Relaxed structures: WP2

In WP2, one P atom in 24 (8-fold site) was replaced by Si, S or Sn. All runs used one cell of 36 atoms, in which the atoms and the lattice relaxed.

WP2 (C2/m), relaxed in HSE06:
{"group": "C2/m", "cell": {"a": 8.448, "b": 3.155, "c": 7.469, "beta": 119.43}, "sites": [["P", "4i", 0.0998, 0.5, 0.8994], ["P", "4i", 0.1375, 0, 0.5236], ["W", "4i", 0.1586, 0, 0.2073]]}

WP2 (C2/m), relaxed in HSEsol:
{"group": "C2/m", "cell": {"a": 8.409, "b": 3.132, "c": 7.435, "beta": 119.46}, "sites": [["P", "4i", 0.1003, 0.5, 0.8994], ["P", "4i", 0.1376, 0, 0.5235], ["W", "4i", 0.1586, 0, 0.2071]]}

Si substituting for P (8-fold site) in WP2 (C2/m), 1 in 24, relaxed in r2SCAN:
36
Lattice="-0.5982 4.7852 -6.5059 -0.5982 -4.7852 -6.5059 -8.5137 0 -0.0119" pbc="T T T"
Si -6.72 0 -12.376
W -9.174 0 -11.673
P -8.373 -1.589 -9.937
P -4.123 0 -9.935
P -8.373 1.589 -9.937
P -6.205 -1.592 -9.613
P -1.963 0 -9.568
P -6.205 1.592 -9.613
W -5.443 -3.181 -7.872
W -5.455 0 -7.859
W -5.443 3.181 -7.872
W -1.19 -1.601 -7.845
W -1.19 1.601 -7.845
P -3.64 -1.594 -7.164
P -7.902 0 -7.162
P -3.64 1.594 -7.164
P -7.87 -3.229 -7.122
P -7.87 3.229 -7.122
P -1.823 -3.182 -5.876
P -6.061 -1.611 -5.874
P -1.804 0 -5.865
P -6.061 1.611 -5.874
P -1.823 3.182 -5.876
W -4.24 -3.174 -5.16
W -8.516 -1.594 -5.176
W -4.256 0 -5.181
W -8.516 1.594 -5.176
W -4.24 3.174 -5.16
P -3.496 -1.587 -3.43
P -7.759 0 -3.433
P -3.496 1.587 -3.43
P -1.331 -1.588 -3.087
P -5.589 0 -3.1
P -1.331 1.588 -3.087
W -0.586 0 -1.346
P -3.072 0 -0.617

Si substituting for P (8-fold site) in WP2 (C2/m), 1 in 24, relaxed in PBEsol:
36
Lattice="-0.5973 4.719 -6.4924 -0.5973 -4.719 -6.4924 -8.4923 0 -0.0127" pbc="T T T"
Si -6.714 0 -12.323
W -9.155 0 -11.652
P -8.355 -1.566 -9.914
P -4.115 0 -9.912
P -8.355 1.566 -9.914
P -6.185 -1.571 -9.599
P -1.954 0 -9.554
P -6.185 1.571 -9.599
W -5.429 -3.138 -7.853
W -5.429 3.138 -7.853
W -1.185 -1.579 -7.827
W -5.44 0 -7.842
W -1.185 1.579 -7.827
P -3.618 -1.571 -7.161
P -7.868 0 -7.159
P -3.618 1.571 -7.161
P -7.843 -3.181 -7.125
P -7.843 3.181 -7.125
P -6.06 -1.588 -5.852
P -6.06 1.588 -5.852
P -1.831 -3.135 -5.849
P -1.816 0 -5.842
P -1.831 3.135 -5.849
W -4.229 -3.128 -5.153
W -8.497 -1.571 -5.168
W -4.25 0 -5.172
W -8.497 1.571 -5.168
W -4.229 3.128 -5.153
P -3.493 -1.565 -3.417
P -7.745 0 -3.42
P -3.493 1.565 -3.417
P -1.326 -1.566 -3.086
P -5.574 0 -3.096
P -1.326 1.566 -3.086
W -0.587 0 -1.341
P -3.046 0 -0.632

Si substituting for P (8-fold site) in WP2 (C2/m), 1 in 24, relaxed in HSE06:
36
Lattice="-0.5861 4.7338 -6.4893 -0.5861 -4.7338 -6.4893 -8.4844 0 0.0013" pbc="T T T"
Si -6.677 0 -12.313
W -9.122 0 -11.631
P -8.326 -1.571 -9.892
P -4.092 0 -9.896
P -8.326 1.571 -9.892
P -6.169 -1.575 -9.591
P -1.941 0 -9.553
P -6.169 1.575 -9.591
W -5.416 -3.146 -7.847
W -1.175 -1.584 -7.828
W -5.427 0 -7.835
W -1.175 1.584 -7.828
W -5.416 3.146 -7.847
P -3.613 -1.576 -7.153
P -3.613 1.576 -7.153
P -7.833 -3.194 -7.111
P -7.862 0 -7.146
P -7.833 3.194 -7.111
P -1.811 -3.144 -5.844
P -6.034 -1.595 -5.839
P -1.792 0 -5.832
P -6.034 1.595 -5.839
P -1.811 3.144 -5.844
W -4.232 0 -5.16
W -4.211 -3.136 -5.138
W -8.476 -1.577 -5.147
W -8.476 1.577 -5.147
W -4.211 3.136 -5.138
P -3.478 -1.57 -3.405
P -7.727 0 -3.402
P -3.478 1.57 -3.405
P -1.323 -1.571 -3.088
P -5.567 0 -3.092
P -1.323 1.571 -3.088
W -0.588 0 -1.344
P -3.056 0 -0.623

S substituting for P (8-fold site) in WP2 (C2/m), 1 in 24, relaxed in r2SCAN:
36
Lattice="-0.5846 4.7969 -6.5244 -0.5846 -4.7969 -6.5244 -8.4737 0 0.0024" pbc="T T T"
S -6.592 0 -12.333
W -9.06 0 -11.692
P -8.31 -1.599 -9.952
P -4.072 0 -9.955
P -8.31 1.599 -9.952
P -6.141 -1.604 -9.612
P -1.909 0 -9.635
P -6.141 1.604 -9.612
W -5.399 -3.177 -7.876
W -1.165 -1.591 -7.874
W -5.402 0 -7.872
W -1.165 1.591 -7.874
W -5.399 3.177 -7.876
P -7.864 -3.161 -7.195
P -3.609 -1.587 -7.156
P -7.845 0 -7.165
P -3.609 1.587 -7.156
P -7.864 3.161 -7.195
P -1.794 -3.198 -5.874
P -6.033 -1.588 -5.885
P -1.796 0 -5.878
P -6.033 1.588 -5.885
P -1.794 3.198 -5.874
W -4.252 -3.189 -5.186
W -8.477 -1.602 -5.173
W -4.24 0 -5.166
W -8.477 1.602 -5.173
W -4.252 3.189 -5.186
P -3.495 -1.61 -3.425
P -7.735 0 -3.423
P -3.495 1.61 -3.425
P -1.331 -1.604 -3.096
P -5.571 0 -3.084
P -1.331 1.604 -3.096
W -0.585 0 -1.336
P -3.02 0 -0.692

S substituting for P (8-fold site) in WP2 (C2/m), 1 in 24, relaxed in PBEsol:
36
Lattice="-0.5875 4.7314 -6.5096 -0.5875 -4.7314 -6.5096 -8.4416 0 -0.0043" pbc="T T T"
S -6.591 0 -12.306
W -9.028 0 -11.676
P -8.29 -1.578 -9.932
P -4.068 0 -9.928
P -8.29 1.578 -9.932
P -6.123 -1.581 -9.596
P -1.903 0 -9.615
P -6.123 1.581 -9.596
W -5.384 -3.141 -7.859
W -1.165 -1.572 -7.854
W -5.386 0 -7.853
W -1.165 1.572 -7.854
W -5.384 3.141 -7.859
P -7.821 -3.122 -7.193
P -3.586 -1.57 -7.153
P -7.807 0 -7.165
P -3.586 1.57 -7.153
P -7.821 3.122 -7.193
P -1.807 -3.157 -5.853
P -6.03 -1.568 -5.865
P -1.809 0 -5.855
P -6.03 1.568 -5.865
P -1.807 3.157 -5.853
W -4.244 -3.153 -5.177
W -8.451 -1.581 -5.17
W -4.229 0 -5.162
W -8.451 1.581 -5.17
W -4.244 3.153 -5.177
P -3.49 -1.586 -3.417
P -7.713 0 -3.419
P -3.49 1.586 -3.417
P -1.326 -1.581 -3.093
P -5.547 0 -3.088
P -1.326 1.581 -3.093
W -0.583 0 -1.331
P -2.998 0 -0.7

S substituting for P (8-fold site) in WP2 (C2/m), 1 in 24, relaxed in HSE06:
36
Lattice="-0.5667 4.7452 -6.505 -0.5667 -4.7452 -6.505 -8.439 0 0.0225" pbc="T T T"
S -6.537 0 -12.294
W -8.989 0 -11.634
P -8.25 -1.581 -9.894
P -4.028 0 -9.904
P -8.25 1.581 -9.894
P -6.097 -1.586 -9.578
P -1.879 0 -9.613
P -6.097 1.586 -9.578
W -1.145 -1.576 -7.854
W -1.145 1.576 -7.854
W -5.361 -3.15 -7.841
W -5.364 0 -7.839
W -5.361 3.15 -7.841
P -7.809 -3.125 -7.163
P -7.809 3.125 -7.163
P -3.573 -1.573 -7.135
P -7.792 0 -7.134
P -3.573 1.573 -7.135
P -1.779 0 -5.851
P -1.776 -3.168 -5.845
P -5.999 -1.569 -5.845
P -5.999 1.569 -5.845
P -1.776 3.168 -5.845
W -4.224 -3.165 -5.158
W -4.224 3.165 -5.158
W -8.428 -1.585 -5.136
W -4.207 0 -5.137
W -8.428 1.585 -5.136
P -3.472 -1.591 -3.397
P -7.694 0 -3.386
P -3.472 1.591 -3.397
P -1.322 -1.588 -3.095
P -5.545 0 -3.075
P -1.322 1.588 -3.095
W -0.581 0 -1.335
P -3 0 -0.692

Sn substituting for P (8-fold site) in WP2 (C2/m), 1 in 24, relaxed in r2SCAN:
36
Lattice="-0.6006 4.815 -6.5108 -0.6006 -4.815 -6.5108 -8.5934 0 -0.0079" pbc="T T T"
Sn -6.821 0 -12.217
W -9.372 0 -11.655
P -4.155 0 -9.95
P -8.468 -1.606 -9.941
P -8.468 1.606 -9.941
P -6.256 -1.62 -9.623
P -2.009 0 -9.557
P -6.256 1.62 -9.623
W -5.48 -3.176 -7.899
W -1.199 -1.606 -7.852
W -5.509 0 -7.876
W -1.199 1.606 -7.852
W -5.48 3.176 -7.899
P -7.978 -3.221 -7.157
P -3.671 -1.595 -7.172
P -7.976 0 -7.177
P -3.671 1.595 -7.172
P -7.978 3.221 -7.157
P -1.844 -3.176 -5.882
P -6.094 -1.606 -5.89
P -1.805 0 -5.867
P -6.094 1.606 -5.89
P -1.844 3.176 -5.882
W -4.211 -3.128 -5.15
W -8.587 -1.598 -5.18
W -4.285 0 -5.188
W -8.587 1.598 -5.18
W -4.211 3.128 -5.15
P -3.502 -1.584 -3.42
P -7.817 0 -3.437
P -3.502 1.584 -3.42
P -1.328 -1.59 -3.093
P -5.632 0 -3.098
P -1.328 1.59 -3.093
W -0.591 0 -1.35
P -3.092 0 -0.638

Sn substituting for P (8-fold site) in WP2 (C2/m), 1 in 24, relaxed in PBEsol:
36
Lattice="-0.6005 4.7482 -6.4961 -0.6005 -4.7482 -6.4961 -8.5672 0 -0.0101" pbc="T T T"
Sn -6.812 0 -12.169
W -9.351 0 -11.633
P -8.448 -1.581 -9.916
P -4.151 0 -9.927
P -8.448 1.581 -9.916
P -6.234 -1.599 -9.606
P -6.234 1.599 -9.606
P -2.003 0 -9.541
W -5.465 -3.135 -7.876
W -5.492 0 -7.858
W -5.465 3.135 -7.876
W -1.197 -1.583 -7.833
W -1.197 1.583 -7.833
P -7.943 -3.174 -7.163
P -3.649 -1.57 -7.171
P -7.938 0 -7.172
P -3.649 1.57 -7.171
P -7.943 3.174 -7.163
P -1.85 -3.129 -5.858
P -6.093 -1.581 -5.866
P -6.093 1.581 -5.866
P -1.85 3.129 -5.858
P -1.817 0 -5.846
W -8.561 -1.577 -5.174
W -4.278 0 -5.176
W -8.561 1.577 -5.174
W -4.199 -3.084 -5.144
W -4.199 3.084 -5.144
P -3.497 -1.559 -3.406
P -7.8 0 -3.427
P -3.497 1.559 -3.406
P -1.321 -1.568 -3.091
P -5.614 0 -3.094
P -1.321 1.568 -3.091
W -0.59 0 -1.345
P -3.065 0 -0.644

Sn substituting for P (8-fold site) in WP2 (C2/m), 1 in 24, relaxed in HSE06:
36
Lattice="-0.5884 4.7628 -6.4952 -0.5884 -4.7628 -6.4952 -8.5591 0 0.0051" pbc="T T T"
Sn -6.776 0 -12.167
W -9.312 0 -11.617
P -8.415 -1.585 -9.897
P -4.124 0 -9.913
P -8.415 1.585 -9.897
P -6.217 -1.603 -9.602
P -6.217 1.603 -9.602
P -1.987 0 -9.541
W -5.45 -3.142 -7.873
W -5.48 0 -7.852
W -5.45 3.142 -7.873
W -1.185 -1.589 -7.837
W -1.185 1.589 -7.837
P -3.642 -1.576 -7.159
P -7.933 0 -7.168
P -3.642 1.576 -7.159
P -7.934 -3.184 -7.144
P -7.934 3.184 -7.144
P -1.831 -3.136 -5.854
P -6.065 -1.589 -5.858
P -6.065 1.589 -5.858
P -1.831 3.136 -5.854
P -1.791 0 -5.83
W -8.542 -1.583 -5.152
W -4.258 0 -5.166
W -8.542 1.583 -5.152
W -4.182 -3.094 -5.13
W -4.182 3.094 -5.13
P -3.481 -1.567 -3.396
P -7.781 0 -3.408
P -3.481 1.567 -3.396
P -1.319 -1.573 -3.094
P -5.607 0 -3.09
P -1.319 1.573 -3.094
W -0.593 0 -1.348
P -3.076 0 -0.646

Sn substituting for P (8-fold site) in WP2 (C2/m), 1 in 24, relaxed in HSEsol:
36
Lattice="-0.5853 4.7298 -6.4629 -0.5853 -4.7298 -6.4629 -8.5167 0 0.0054" pbc="T T T"
Sn -6.744 0 -12.105
W -9.265 0 -11.56
P -4.103 0 -9.861
P -8.373 -1.574 -9.846
P -8.373 1.574 -9.846
P -6.183 -1.592 -9.553
P -6.183 1.592 -9.553
P -1.973 0 -9.493
W -5.423 -3.124 -7.832
W -1.178 -1.579 -7.796
W -5.452 0 -7.81
W -1.178 1.579 -7.796
W -5.423 3.124 -7.832
P -7.891 -3.162 -7.109
P -3.62 -1.567 -7.122
P -7.889 0 -7.13
P -3.62 1.567 -7.122
P -7.891 3.162 -7.109
P -1.825 -3.116 -5.826
P -6.039 -1.58 -5.829
P -1.786 0 -5.803
P -6.039 1.58 -5.829
P -1.825 3.116 -5.826
W -4.162 -3.077 -5.104
W -8.499 -1.574 -5.128
W -4.238 0 -5.142
W -8.499 1.574 -5.128
W -4.162 3.077 -5.104
P -3.467 -1.556 -3.38
P -7.746 0 -3.392
P -3.467 1.556 -3.38
P -1.313 -1.563 -3.08
P -5.58 0 -3.077
P -1.313 1.563 -3.08
W -0.591 0 -1.341
P -3.056 0 -0.644
